Computed properties of Ag2YAsO4 (P2/m)

Ag2YAsO4 was built from Na2YBiO4 (P2/m) by replacing Bi by As, then replacing Na by Ag.

Method
The geometry is from r2SCAN (VASP, 520 eV cutoff) under symmetry constraints. Single-point runs followed with the hybrid HSE06 (VASP). Values from PBEsol (VASP) follow a separate relaxation.

Computing times, on virtual CPUs of a shared AMD EPYC server
Method | k-points | One run
r2SCAN (VASP) | 7×12×7 | 4.1 min on 4 CPUs
PBEsol (VASP) | 7×12×7 | 3.2 min on 2 CPUs
LAK (VASP) | 7×12×7 | 3.5 min on 8 CPUs
SCAN+rVV10 (VASP) | 7×12×7 | 4.1 min on 6 CPUs
HSE06 (VASP) | 6×12×6 | 83 min on 16 CPUs
One run is the wall time to compute the 8-atom cell from scratch, at fixed geometry with those k-points, plus any analysis of its bands, orbitals and charges, which differs between methods. HSE06 (VASP) takes its exact exchange from every second k-point along each axis.

A machine-learned potential finds that this structure, once disturbed, distorts and gains at least 224 meV per atom. Optical values are for the mean permittivity over polarisations, from direct transitions, broadened by 0.1 eV or more, and lack excitons, local fields and phonons. They have a k-mesh of their own (10×18×10), which can leave them a few per cent off. The onset of absorption is not the band gap. In tests on known crystals, it was typically 23% too low in PBEsol and 8% too low in r2SCAN.

Structure
The crystal is monoclinic (P2/m). Its primitive cell in JSON:
{"lattice_angstrom": [[6.1839, 0.0, -0.098], [0.0, 3.3334, 0.0], [-2.1675, 0.0, 5.3425]], "species": ["O", "O", "O", "O", "Ag", "Ag", "Y", "As"], "fractional": [[0.3087, 0.0, 0.7358], [0.6913, 0.0, 0.2642], [0.2969, 0.5, 0.2563], [0.7031, 0.5, 0.7437], [0.0, 0.0, 0.0], [0.0, 0.5, 0.5], [0.5, 0.5, 0.0], [0.5, 0.0, 0.5]]}

Properties
Property | r2SCAN | HSE06 | PBEsol
Band gap (eV) | 0.09 | 0.76 | 0.00
Formation energy (eV/atom) | −1.426 | n/a | −1.343
Volume per atom (Å³) | 13.68 | n/a | 13.39
Onset of strong absorption (10 per μm), in eV | 1.96 | n/a | n/a
Reflectance at 589 nm (%) | 32.9 | n/a | 28.2
Refractive index at 589 nm | 3.32 | n/a | 2.84

Stability
At 0 K, the machine-learned potential MACE-MPA-0 finds it unstable against strain.